Relaxed structures: ZnIn2SiN4

In ZnIn2SiN4, every In atom was replaced by Al or Ga. Each began in the structure of ZnIn2SiN4, and the atoms and the lattice relaxed within its symmetry.

ZnIn2SiN4 (I-42m), relaxed in r2SCAN (our DFT code):
{"group": "I-42m", "cell": {"a": 4.714, "c": 9.175}, "sites": [["In", "4d", 0, 0.5, 0.25], ["N", "8i", 0.2205, 0.2205, 0.606], ["Si", "2b", 0, 0, 0.5], ["Zn", "2a", 0, 0, 0]]}

ZnIn2SiN4 (I-42m), relaxed in PBEsol+D3(BJ) (GPAW):
{"group": "I-42m", "cell": {"a": 4.67, "c": 9.124}, "sites": [["In", "4d", 0, 0.5, 0.25], ["N", "8i", 0.2233, 0.2233, 0.606], ["Si", "2b", 0, 0, 0.5], ["Zn", "2a", 0, 0, 0]]}

ZnIn2SiN4 (I-42m), relaxed in r2SCAN+D3(BJ) (our DFT code):
{"group": "I-42m", "cell": {"a": 4.697, "c": 9.149}, "sites": [["In", "4d", 0, 0.5, 0.25], ["N", "8i", 0.2209, 0.2209, 0.6059], ["Si", "2b", 0, 0, 0.5], ["Zn", "2a", 0, 0, 0]]}

ZnIn2SiN4 (I-42m), relaxed in r2SCAN-L (VASP):
{"group": "I-42m", "cell": {"a": 4.728, "c": 9.205}, "sites": [["In", "4d", 0, 0.5, 0.25], ["N", "8i", 0.2198, 0.2198, 0.6057], ["Si", "2b", 0, 0, 0.5], ["Zn", "2a", 0, 0, 0]]}

ZnAl2SiN4 (I-42m), relaxed in PBEsol+D3(BJ) (GPAW):
{"group": "I-42m", "cell": {"a": 4.388, "c": 8.491}, "sites": [["Al", "4d", 0, 0.5, 0.25], ["N", "8i", 0.2243, 0.2243, 0.6253], ["Si", "2b", 0, 0, 0.5], ["Zn", "2a", 0, 0, 0]]}

ZnAl2SiN4 (I-42m), relaxed in r2SCAN-L (VASP):
{"group": "I-42m", "cell": {"a": 4.411, "c": 8.495}, "sites": [["Al", "4d", 0, 0.5, 0.25], ["N", "8i", 0.2217, 0.2217, 0.6262], ["Si", "2b", 0, 0, 0.5], ["Zn", "2a", 0, 0, 0]]}

ZnGa2SiN4 (I-42m), relaxed in PBEsol+D3(BJ) (GPAW):
{"group": "I-42m", "cell": {"a": 4.475, "c": 8.664}, "sites": [["Ga", "4d", 0, 0.5, 0.25], ["N", "8i", 0.2251, 0.2251, 0.618], ["Si", "2b", 0, 0, 0.5], ["Zn", "2a", 0, 0, 0]]}

ZnGa2SiN4 (I-42m), relaxed in r2SCAN+D3(BJ) (our DFT code):
{"group": "I-42m", "cell": {"a": 4.459, "c": 8.596}, "sites": [["Ga", "4d", 0, 0.5, 0.25], ["N", "8i", 0.2232, 0.2232, 0.6204], ["Si", "2b", 0, 0, 0.5], ["Zn", "2a", 0, 0, 0]]}

ZnGa2SiN4 (I-42m), relaxed in r2SCAN-L (VASP):
{"group": "I-42m", "cell": {"a": 4.486, "c": 8.637}, "sites": [["Ga", "4d", 0, 0.5, 0.25], ["N", "8i", 0.2222, 0.2222, 0.6201], ["Si", "2b", 0, 0, 0.5], ["Zn", "2a", 0, 0, 0]]}

ZnGa2SiN4 (I-42m), held on the lattice of ZnIn2SiN4, relaxed in r2SCAN (our DFT code):
{"group": "I-42m", "cell": {"a": 4.714, "c": 9.176}, "sites": [["Ga", "4d", 0, 0.5, 0.25], ["N", "8i", 0.2188, 0.2188, 0.6202], ["Si", "2b", 0, 0, 0.5], ["Zn", "2a", 0, 0, 0]]}

ZnGa2SiN4 (I-42m), held on the lattice of ZnIn2SiN4, relaxed in PBEsol (our DFT code):
{"group": "I-42m", "cell": {"a": 4.7, "c": 9.175}, "sites": [["Ga", "4d", 0, 0.5, 0.25], ["N", "8i", 0.2201, 0.2201, 0.6201], ["Si", "2b", 0, 0, 0.5], ["Zn", "2a", 0, 0, 0]]}

ZnGa2SiN4 (I-42m), held on the lattice of ZnIn2SiN4, relaxed in PBEsol+D3(BJ) (GPAW):
{"group": "I-42m", "cell": {"a": 4.67, "c": 9.123}, "sites": [["Ga", "4d", 0, 0.5, 0.25], ["N", "8i", 0.2215, 0.2215, 0.6188], ["Si", "2b", 0, 0, 0.5], ["Zn", "2a", 0, 0, 0]]}

ZnGa2SiN4 (I-42m), held on the lattice of ZnIn2SiN4, relaxed in r2SCAN-L (VASP):
{"group": "I-42m", "cell": {"a": 4.728, "c": 9.205}, "sites": [["Ga", "4d", 0, 0.5, 0.25], ["N", "8i", 0.2182, 0.2182, 0.6198], ["Si", "2b", 0, 0, 0.5], ["Zn", "2a", 0, 0, 0]]}
